Relaxed structures: CsO2

One point defect at a time was put into CsO2: O vacancy; N interstitial. The perfect cell has 24 atoms. Its lattice was held, and the atoms relaxed.

CsO2 (I4/mmm), relaxed in r2SCAN (VASP):
{"group": "I4/mmm", "cell": {"a": 4.371, "c": 7.251}, "sites": [["Cs", "2a", 0, 0, 0], ["O", "4e", 0, 0, 0.4075]]}

A neutral O vacancy in CsO2 (I4/mmm), 24-atom cell, relaxed in r2SCAN (VASP):
{"group": "I4mm", "cell": {"a": 8.741, "c": 14.501}, "sites": [["Cs", "2a", 0, 0, 0.5215], ["Cs", "2a", 0, 0, 0.9825], ["Cs", "4b", 0, 0.5, 0.0017], ["Cs", "8c", 0.2412, 0.2412, 0.7518], ["O", "2a", 0, 0, 0.2092], ["O", "2a", 0, 0, 0.3001], ["O", "2a", 0, 0, 0.7525], ["O", "4b", 0, 0.5, 0.2056], ["O", "4b", 0, 0.5, 0.2978], ["O", "8c", 0.2459, 0.2459, 0.0478], ["O", "8c", 0.246, 0.246, 0.4556]]}

A neutral O vacancy in CsO2 (I4/mmm), 24-atom cell, relaxed in PBEsol (VASP):
{"group": "I4mm", "cell": {"a": 8.646, "c": 14.286}, "sites": [["Cs", "2a", 0, 0, 0.5241], ["Cs", "2a", 0, 0, 0.9802], ["Cs", "4b", 0, 0.5, 0.0021], ["Cs", "8c", 0.2394, 0.2394, 0.7519], ["O", "2a", 0, 0, 0.2072], ["O", "2a", 0, 0, 0.2992], ["O", "2a", 0, 0, 0.7526], ["O", "4b", 0, 0.5, 0.2054], ["O", "4b", 0, 0.5, 0.2987], ["O", "8c", 0.2448, 0.2448, 0.4551], ["O", "8c", 0.245, 0.245, 0.0483]]}

A neutral N interstitial in CsO2 (I4/mmm), 24-atom cell, relaxed in r2SCAN (VASP):
25
Lattice="-8.7414 0 0 0 8.7414 0 -4.3707 -4.3707 -7.2507" pbc="T T T"
Cs -8.893 0 -7.24
Cs -4.634 4.372 -7.091
O -6.897 -2.299 -6.625
O -11.241 -2.032 -6.567
O -11.24 2.033 -6.564
O -6.898 2.302 -6.627
O -4.224 -0.001 -4.4
O -8.608 4.37 -4.402
O -8.466 -0.003 -4.225
O -4.052 4.369 -4.25
Cs -10.82 -2.177 -3.654
Cs -10.818 2.176 -3.651
Cs -6.293 2.366 -3.704
Cs -6.292 6.374 -3.704
O -4.194 0 -3.062
O -8.593 4.372 -3.056
N -8.544 -0.001 -2.955
O -4.062 4.369 -2.891
O -7.441 -0.001 -2.348
O -2.501 2.067 -0.719
O -6.86 2.413 -0.651
O -2.501 6.675 -0.72
O -6.861 6.331 -0.648
Cs -4.78 0.002 -0.133
Cs -0.374 4.37 -0.067

A neutral N interstitial in CsO2 (I4/mmm), 24-atom cell, relaxed in PBEsol (VASP):
25
Lattice="-8.6461 0 0 0 8.6461 0 -4.3231 -4.3231 -7.1432" pbc="T T T"
Cs -4.603 4.324 -6.988
O -6.82 -2.261 -6.52
O -11.118 -2.027 -6.458
O -11.118 2.03 -6.458
O -6.819 2.264 -6.52
O -4.161 -0.002 -4.336
O -8.5 4.321 -4.341
O -8.405 -0.001 -4.185
O -4.027 4.322 -4.201
Cs -6.227 2.334 -3.65
Cs -10.712 -2.167 -3.596
Cs -10.713 2.165 -3.596
Cs -6.228 6.31 -3.65
O -4.132 -0.002 -3.002
O -8.477 4.321 -3
N -8.48 0 -2.914
O -4.035 4.322 -2.846
O -7.374 0 -2.308
O -2.472 2.064 -0.719
O -2.473 6.586 -0.718
O -6.774 2.387 -0.645
O -6.775 6.262 -0.645
Cs -4.699 0.001 -0.123
Cs -0.345 4.324 -0.061
Cs -4.467 4.324 0
